Crystal record: NaCdInCl6 (P312)

NaCdInCl6 was built from RbCdInCl6 (P312) by replacing Rb by Na.

We optimised the atoms and lattice with plane-wave PBEsol in VASP, keeping the symmetry. We then ran the hybrid HSE06 (VASP) on the result. For comparison we relaxed it with the machine-learned potential PET-MAD-S 1.6+D3(BJ) and r2SCAN (VASP).

Computing times, on virtual CPUs of a shared Intel Xeon server
Method | k-points | One run
PBEsol (VASP) | 4×4×4 | 71 s on 1 CPU
r2SCAN (VASP) | 4×4×4 | 3.3 min on 1 CPU
DD-r2SCANH (VASP) | 2×2×2 | 3.1 min on 2 CPUs
HSE06 (VASP) | 3×3×3 | 3.7 min on 12 CPUs
PET-MAD-S 1.6+D3(BJ) | n/a | under 1 s on 1 CPU
One run is the wall time to compute the 9-atom cell from scratch, at fixed geometry with those k-points, plus any analysis of its bands, orbitals and charges, which differs between methods. One run of DD-r2SCANH (VASP) leaves out the run for its permittivity. Semilocal runs correct the energies, forces and stresses of HSE06 (VASP) for a coarse k-mesh, and a single run's time leaves them out.

The HSE06 k-mesh is coarse, which can put its gap about 0.05 eV off.

Trigonal, P312 (No. 149), with a = 6.581 Å, c = 6.142 Å
Cl 6l (0.6486, 0.0106, 0.263)
Na 1a (0, 0, 0)
Cd 1d (1/3, 2/3, 1/2)
In 1f (2/3, 1/3, 1/2)

Na has 6 Cl at 2.85 Å; Cd has 6 Cl at 2.62 Å; In has 6 Cl at 2.53 Å.

Property | Method and value
Band gap (eV) | PBEsol gives 3.35, HSE06 gives 4.87, r2SCAN gives 4.03
Formation energy (eV/atom) | PBEsol gives −1.307, PET-MAD-S 1.6+D3(BJ) gives −1.611, r2SCAN gives −1.533
Volume per atom (Å³) | PBEsol gives 25.60, PET-MAD-S 1.6+D3(BJ) gives 25.03, r2SCAN gives 25.71
Mean static permittivity | PBEsol gives 7.9
Bulk modulus (GPa) | PBEsol gives 22, PET-MAD-S 1.6+D3(BJ) gives 27
Harmonic-mean electron mass (m_e) | PBEsol gives 0.448, HSE06 gives 0.462, r2SCAN gives 0.502
Long-wavelength refractive index | PBEsol gives 1.78
Shear modulus (GPa) | PBEsol gives 9, PET-MAD-S 1.6+D3(BJ) gives 11

In PBEsol the gap is indirect; the valence edge is mainly Cl p; the conduction edge is mainly In s and Cl p. The hybrid DD-r2SCANH in the program VASP disagrees on the band gap, giving 6.48 eV.

At 0 K, PBEsol finds no imaginary vibration at the zone centre.